Relaxed structures: NbW2MoSe8

In NbW2MoSe8, every Mo atom was replaced by Ti, V or Hf. Each began in the structure of NbW2MoSe8, and the atoms and the lattice relaxed within its symmetry.

NbW2TiSe8 (Pmm2), relaxed in rev-vdW-DF2 (VASP):
{"group": "Pmm2", "cell": {"a": 3.368, "b": 12.871, "c": 5.875}, "sites": [["Nb", "1c", 0.5, 0, 0.8229], ["Se", "2g", 0, 0.1335, 0.6623], ["Se", "2g", 0, 0.3738, 0.3321], ["Se", "2h", 0.5, 0.1278, 0.1692], ["Se", "2h", 0.5, 0.3691, 0.8333], ["Ti", "1b", 0, 0.5, 0.6828], ["W", "1a", 0, 0, 0.3425], ["W", "1d", 0.5, 0.5, 0.1583]]}

NbW2HfSe8 (Pmm2), relaxed in rev-vdW-DF2 (VASP):
{"group": "Pmm2", "cell": {"a": 3.409, "b": 12.917, "c": 5.947}, "sites": [["Hf", "1b", 0, 0.5, 0.6841], ["Nb", "1c", 0.5, 0, 0.8234], ["Se", "2g", 0, 0.1313, 0.6606], ["Se", "2g", 0, 0.3726, 0.3243], ["Se", "2h", 0.5, 0.1266, 0.169], ["Se", "2h", 0.5, 0.3638, 0.8426], ["W", "1a", 0, 0, 0.3398], ["W", "1d", 0.5, 0.5, 0.1599]]}
